Crystal record: FeInAl2 (I4/mmm)

This crystal was modelled from MnGaAl2 (I4/mmm) by replacing Ga by In, then replacing Mn by Fe.

Method
The geometry is from PBEsol (our DFT code, 420 eV cutoff) under symmetry constraints. Values from the hybrid HSE06 (our DFT code) and the machine-learned potential SevenNet-0 follow a separate relaxation.

Computing times, on virtual CPUs of a shared AMD EPYC server
Method | k-points | One run
PBEsol (our DFT code) | 12×12×12 | 42 s on 1 CPU
r2SCAN (VASP) | 12×12×12 | not given
HSE06 (our DFT code) | 10×10×10 | 37 s on 8 CPUs
RPA@PBEsol (VASP) | n/a | not given
SevenNet-0 | n/a | under 1 s on 1 CPU
PBEsol+DMFT (w2dynamics) | 16×16×16 | not given
One run is the wall time to compute the 4-atom cell from scratch, at fixed geometry with those k-points, plus any analysis of its bands, orbitals and charges, which differs between methods. The RPA's time for a cell covers about twenty starts of its program, on the primitive cell and several k-meshes, which count as one run. DMFT's k-points and times are for primitive cells, which can have fewer atoms, and one run covers its bands and all the iterations of its loop.

HSE06 tends to make a metal's bands too wide and its moments too large, so a GGA is often nearer to measurement. The density of states is a broadened average over interpolated bands, and can be 20% or more from the value at the Fermi level itself. The spins were started parallel, and another order may lie lower.

Properties
Formation energy (eV/atom): PBEsol gives 0.106, SevenNet-0 gives 0.090
Spin moment per atom (μB): PBEsol gives 0.11, HSE06 gives 0.74
Volume per atom (Å³): PBEsol gives 15.01, SevenNet-0 gives 15.82
Bulk modulus (GPa): PBEsol gives 119, SevenNet-0 gives 81
Density of states at E_F (states/eV per atom): PBEsol gives 0.67, HSE06 gives 0.18
Shear modulus (GPa): PBEsol gives 39, SevenNet-0 gives 18

It has no band gap in PBEsol, and the states at the Fermi level are mainly Fe d. It has none in HSE06 either. OFR2 in the program VASP has no result, as it failed a test of convergence. r2SCAN-L in the program VASP has no result, as it failed a test of convergence. Dynamical mean-field theory (PBEsol+DMFT in w2dynamics; U = 6.6 eV and J = 0.82 eV on Fe d) describes the paramagnet at 600 K. Such results depend on U and J. The paramagnet is a Fermi liquid. It has a mass enhancement of 1.7 and no large unscreened d moment.

Stability
At 0 K, PBEsol finds no imaginary vibration at the zone centre, though SevenNet-0 finds it unstable, with imaginary vibration in a supercell of 32 atoms (down to 40i cm⁻¹). In PBEsol it is unstable against its elements. The RPA's numerical error is about 5 meV per atom in a crystal with a clear gap and 15 in one without (40 in a magnetic metal), or at times three times that, so it doesn't resolve smaller differences. Its formation energies count from magnetic elements whose own energies can be 0.1 to 0.2 eV per atom off. In RPA@PBEsol (VASP), at the PBEsol geometry and so with some strain energy, this crystal's formation energy from the elements is 0.130 eV/atom.

Structure
data_FeInAl2
_symmetry_space_group_name_H-M 'I4/mmm'
_symmetry_Int_Tables_number 139
_cell_length_a 3.893
_cell_length_b 3.893
_cell_length_c 7.924
_cell_angle_alpha 90
_cell_angle_beta 90
_cell_angle_gamma 90
loop_
_atom_site_label
_atom_site_fract_x
_atom_site_fract_y
_atom_site_fract_z
Al1 0 0.5 0.25
Fe1 0 0 0
In1 0 0 0.5